Sc2Zn2InGaO8 (Cm)

Sc2Zn2InGaO8 was modelled from ScZnInO4 (R3m; itself made from InGaZnO4 by substitution) by replacing 50% of the In by Ga in an ordered pattern.

PBEsol: plane-wave DFT, gave the structure
HSE06: hybrid DFT, at the PBEsol geometry
MACE-MPA-0: machine-learned potential, relaxed for itself

Computing times, on virtual CPUs of a shared Intel Xeon (Granite Rapids) server
Method | k-points | One run
PBEsol | 8×5×8 | 3.1 min on 2 CPUs
r2SCAN | 8×5×8 | 4.1 min on 2 CPUs
HSE06 | 4×3×4 | 2.6 min on 6 CPUs
MACE-MPA-0 | n/a | under 1 s on 1 CPU
One run is the wall time to compute the 14-atom cell from scratch, at fixed geometry with those k-points, plus any analysis of its bands, orbitals and charges, which differs between methods.

The crystal is monoclinic (Cm). Its primitive cell in POSCAR format:
Sc2Zn2InGaO8
1.0
1.6729 -2.8975 0
4.9966 2.8848 -0.0177
-0.0195 -1.9429 8.7413
O Sc Zn Ga In
8 2 2 1 1
Direct
0.5541 0.1317 0.8918
0.0523 0.6699 0.8953
0.4414 0.8713 0.1171
0.9419 0.3288 0.1162
0.8165 0.06 0.367
0.325 0.5567 0.35
0.2004 0.933 0.5993
0.6978 0.4373 0.6043
0.3228 0.8934 0.3544
0.8195 0.3914 0.361
0.6661 0.1072 0.6679
0.165 0.6184 0.67
0.9992 0.0018 0.0017
0.498 0.4992 0.004

Band gap (eV): PBEsol gives 1.76, HSE06 gives 3.46
Formation energy (eV/atom): PBEsol gives −2.230, MACE-MPA-0 gives −2.324
Volume per atom (Å³): PBEsol gives 12.05, MACE-MPA-0 gives 12.57
Bulk modulus (GPa): PBEsol gives 159
Harmonic-mean electron mass (m_e): PBEsol gives 0.257

In PBEsol the gap is nearly direct in this ordered cell; the valence edge is mainly O p and Zn d.

At 0 K, PBEsol finds no imaginary vibration at the zone centre, though MACE-MPA-0 finds it unstable against strain. Its PBEsol energy of mixing from ScZnInO4 and ScZnGaO4 in the R3m structure is −4 meV/atom.